Crystal record: Ni4HgSb (C2/m)

Ni4HgSb was derived from Ni4ZnSb (C2/m) by replacing Zn by Ag, then replacing Ag by Hg.

Our DFT code relaxed the cell in r2SCAN, with our DFT code's soft PAW datasets, plane waves to 500 eV, Gaussian smearing of 0.1 eV. A copy was also relaxed with the hybrid HSE06 (our DFT code) and PBEsol (our DFT code).

Computing times, on virtual CPUs of a shared AMD EPYC server
Method | k-points | One run
r2SCAN (our DFT code) | 9×9×8 | 1.7 min on 1 CPU
PBEsol (our DFT code) | 9×9×8 | 50 s on 1 CPU
r2SCAN+rVV10 (our DFT code) | 9×9×8 | 58 s on 1 CPU
HSE06 (our DFT code) | 7×7×7 | 61 s on 4 CPUs
PBEsol+DMFT (w2dynamics) | 8×8×8 | not given
One run is the wall time to compute the 6-atom cell from scratch, at fixed geometry with those k-points, plus any analysis of its bands, orbitals and charges, which differs between methods. DMFT's k-points and times are for primitive cells, which can have fewer atoms, and one run covers its bands and all the iterations of its loop.

The cell's proportions changed by 25% as it relaxed. To within 0.02 Å, the relaxed crystal has the higher symmetry Cmmm. A machine-learned potential finds that this structure, once disturbed, distorts and gains at least 40 meV per atom. In a test of crystals so near a higher symmetry, about one in twenty had stopped over 1 meV per atom short of its minimum. The properties listed below are for a state with no moment on Ni. HSE06 tends to make a metal's bands too wide and its moments too large, so a GGA is often nearer to measurement. The density of states is a broadened average over interpolated bands, and can be 20% or more from the value at the Fermi level itself.

The crystal is monoclinic (C2/m). Its primitive cell in extended XYZ format, in Å:
6
Lattice="2.269 -3.9338 0.2577 2.269 3.9338 0.2577 -0.5107 0 4.5258" pbc="T T T"
Ni 2.269 -1.313 0.258
Ni 2.269 1.313 0.258
Ni 2.014 -2.589 2.521
Ni 2.014 2.589 2.521
Hg 0 0 0
Sb 2.014 0 2.521

Property | r2SCAN | HSE06 | PBEsol
Formation energy (eV/atom) | 0.136 | 0.048 | 0.041
Volume per atom (Å³) | 13.64 | 13.59 | 13.41
Bulk modulus (GPa) | n/a | 156 | 168
Density of states at E_F (states/eV per atom) | 0.68 | 0.43 | 0.72
Shear modulus (GPa) | n/a | 34 | 28
Debye temperature from elasticity (K) | n/a | 244 | 224

It has no band gap in r2SCAN, and the states at the Fermi level are mainly Ni d. It has none in HSE06 either. SOGGA11 in the program VASP disagrees on the volume per atom, giving 14.92 Å³. Dynamical mean-field theory (PBEsol+DMFT in w2dynamics; U = 8.5 eV and J = 0.93 eV on Ni d; a static U of 2 eV on Sb p) describes the paramagnet at 600 K. Such results depend on U and J, and some true Mott insulators stay metals. The paramagnet is a Fermi liquid. It has a mass enhancement of 1.6 and no large unscreened d moment.

At 0 K, r2SCAN finds it unstable, with imaginary vibration at the zone centre (down to 49i cm⁻¹). In r2SCAN it is unstable against its elements.